Relaxed structures: PdPt2AsTe

In PdPt2AsTe, every As atom was replaced by P, Sb or Bi. Each began in the structure of PdPt2AsTe, and the atoms and the lattice relaxed within its symmetry.

PdPt2AsTe (P21/m), relaxed in rMS-RPBEl (VASP):
{"group": "P2_1/m", "cell": {"a": 6.341, "b": 3.791, "c": 7.902, "beta": 90.09}, "sites": [["As", "2e", 0.2467, 0.25, 0.6328], ["Pd", "2e", 0.3769, 0.75, 0.3965], ["Pt", "2e", 0.0318, 0.25, 0.3682], ["Pt", "2e", 0.0325, 0.25, 0.8848], ["Te", "2e", 0.324, 0.25, 0.1287]]}

PdPt2PTe (P21/m), relaxed in PBEsol (VASP):
{"group": "P2_1/m", "cell": {"a": 6.074, "b": 3.796, "c": 7.72, "beta": 90.75}, "sites": [["P", "2e", 0.2375, 0.75, 0.3735], ["Pd", "2e", 0.3881, 0.25, 0.6049], ["Pt", "2e", 0.022, 0.75, 0.6297], ["Pt", "2e", 0.0485, 0.75, 0.1171], ["Te", "2e", 0.3483, 0.75, 0.8745]]}

PdPt2PTe (P21/m), relaxed in rMS-RPBEl (VASP):
{"group": "P2_1/m", "cell": {"a": 6.083, "b": 3.808, "c": 7.757, "beta": 90.21}, "sites": [["P", "2e", 0.2338, 0.75, 0.3709], ["Pd", "2e", 0.3932, 0.25, 0.6111], ["Pt", "2e", 0.0219, 0.75, 0.6284], ["Pt", "2e", 0.0416, 0.75, 0.1181], ["Te", "2e", 0.3444, 0.75, 0.876]]}

PdPt2SbTe (P21/m), relaxed in PBEsol (VASP):
{"group": "P2_1/m", "cell": {"a": 6.412, "b": 3.971, "c": 7.782, "beta": 91.34}, "sites": [["Pd", "2e", 0.2997, 0.25, 0.6696], ["Pt", "2e", 0.0208, 0.25, 0.3668], ["Pt", "2e", 0.0413, 0.75, 0.1159], ["Sb", "2e", 0.2939, 0.75, 0.3909], ["Te", "2e", 0.3323, 0.75, 0.8972]]}

PdPt2SbTe (P21/m), relaxed in rMS-RPBEl (VASP):
{"group": "P2_1/m", "cell": {"a": 6.443, "b": 3.966, "c": 7.826, "beta": 91.6}, "sites": [["Pd", "2e", 0.3038, 0.25, 0.6701], ["Pt", "2e", 0.0194, 0.25, 0.3678], ["Pt", "2e", 0.0378, 0.75, 0.1175], ["Sb", "2e", 0.2926, 0.75, 0.3906], ["Te", "2e", 0.3248, 0.75, 0.898]]}

PdPt2BiTe (P21/m), relaxed in PBEsol (VASP):
{"group": "P2_1/m", "cell": {"a": 6.878, "b": 3.844, "c": 7.728, "beta": 92.4}, "sites": [["Bi", "2e", 0.2538, 0.25, 0.6904], ["Pd", "2e", 0.3619, 0.75, 0.4265], ["Pt", "2e", 0.0411, 0.25, 0.3731], ["Pt", "2e", 0.0767, 0.75, 0.1027], ["Te", "2e", 0.332, 0.25, 0.1515]]}

PdPt2BiTe (P21/m), relaxed in rMS-RPBEl (VASP):
{"group": "P2_1/m", "cell": {"a": 6.899, "b": 3.84, "c": 7.979, "beta": 93.39}, "sites": [["Bi", "2e", 0.2569, 0.25, 0.6822], ["Pd", "2e", 0.3623, 0.75, 0.4238], ["Pt", "2e", 0.0406, 0.25, 0.3748], ["Pt", "2e", 0.0607, 0.75, 0.1075], ["Te", "2e", 0.3154, 0.25, 0.1558]]}

PdPt2SbTe (P21/m), held on the lattice of PdPt2AsTe, relaxed in r2SCAN (VASP):
{"group": "P2_1/m", "cell": {"a": 6.441, "b": 3.814, "c": 7.876, "beta": 90.65}, "sites": [["Pd", "2e", 0.2997, 0.75, 0.3256], ["Pt", "2e", 0.0279, 0.75, 0.6296], ["Pt", "2e", 0.0481, 0.25, 0.8821], ["Sb", "2e", 0.2984, 0.25, 0.6112], ["Te", "2e", 0.3427, 0.25, 0.0963]]}

PdPt2SbTe (P21/m), held on the lattice of PdPt2AsTe, relaxed in PBEsol (VASP):
{"group": "P2_1/m", "cell": {"a": 6.384, "b": 3.747, "c": 7.849, "beta": 90.24}, "sites": [["Pd", "2e", 0.2964, 0.75, 0.3269], ["Pt", "2e", 0.0285, 0.75, 0.6294], ["Pt", "2e", 0.0466, 0.25, 0.8817], ["Sb", "2e", 0.3045, 0.25, 0.6109], ["Te", "2e", 0.3427, 0.25, 0.0949]]}

PdPt2SbTe (P21/m), held on the lattice of PdPt2AsTe, relaxed in rMS-RPBEl (VASP):
{"group": "P2_1/m", "cell": {"a": 6.331, "b": 3.795, "c": 7.908, "beta": 90.02}, "sites": [["Pd", "2e", 0.3004, 0.25, 0.674], ["Pt", "2e", 0.0243, 0.25, 0.3698], ["Pt", "2e", 0.0434, 0.75, 0.1184], ["Sb", "2e", 0.3001, 0.75, 0.3892], ["Te", "2e", 0.3389, 0.75, 0.9041]]}
